Relaxed structures: SnGe2SiO8

One point defect at a time was put into SnGe2SiO8: O vacancy (next to 2 Ge and 1 Sn); O vacancy (next to 1 Ge, 1 Si and 1 Sn). The perfect cell has 24 atoms. Its lattice was held, and the atoms relaxed.

A neutral O vacancy (next to 1 Ge, 1 Si and 1 Sn) in SnGe2SiO8 (Cmmm), 24-atom cell, relaxed in r2SCAN (VASP):
23
Lattice="6.2184 0 0 0 -6.3361 0 -3.1092 3.168 -5.847" pbc="T T T"
Sn -0.005 0 -5.818
Sn -2.689 -3.168 -5.641
Ge 0.013 -3.168 -4.381
Ge 3.073 0 -4.37
O 1.91 -3.168 -4.219
O -1.24 0 -4.226
O 1.187 0 -4.195
O -0.062 -4.435 -2.95
O -0.062 -1.901 -2.95
O 3.135 -1.325 -2.972
O 3.135 1.325 -2.972
Si -0.007 0 -2.87
Si 2.899 -3.168 -2.835
O 4.225 -3.168 -1.682
O 1.29 0 -1.659
O 1.798 -3.168 -1.562
Ge 3.243 0 -1.56
O 5.097 0 -1.563
Ge -0.105 -3.168 -1.534
O 3.161 -5.173 -0.051
O 3.161 -1.163 -0.051
O 6.136 -4.327 -0.017
O 6.136 -2.009 -0.017

A neutral O vacancy (next to 1 Ge, 1 Si and 1 Sn) in SnGe2SiO8 (Cmmm), 24-atom cell, relaxed in PBEsol (VASP):
23
Lattice="6.2354 0 0 0 -6.3467 0 -3.1177 3.1733 -5.8656" pbc="T T T"
Sn -0.01 0 -5.836
Sn -2.669 -3.173 -5.653
Ge 0.048 -3.173 -4.387
Ge 3.079 0 -4.389
O 1.919 -3.173 -4.239
O -1.244 0 -4.238
O 1.186 0 -4.209
O -0.069 -4.441 -2.961
O -0.069 -1.905 -2.961
O 3.147 -1.329 -2.985
O 3.147 1.329 -2.985
Si 2.916 -3.173 -2.85
Si -0.012 0 -2.88
O 4.234 -3.173 -1.682
O 1.292 0 -1.672
O 1.804 -3.173 -1.57
Ge 3.256 0 -1.567
O 5.112 0 -1.561
Ge -0.105 -3.173 -1.535
O 3.151 -5.186 -0.045
O 6.145 -4.336 -0.018
O 6.145 -2.011 -0.018
O 3.151 -1.161 -0.045
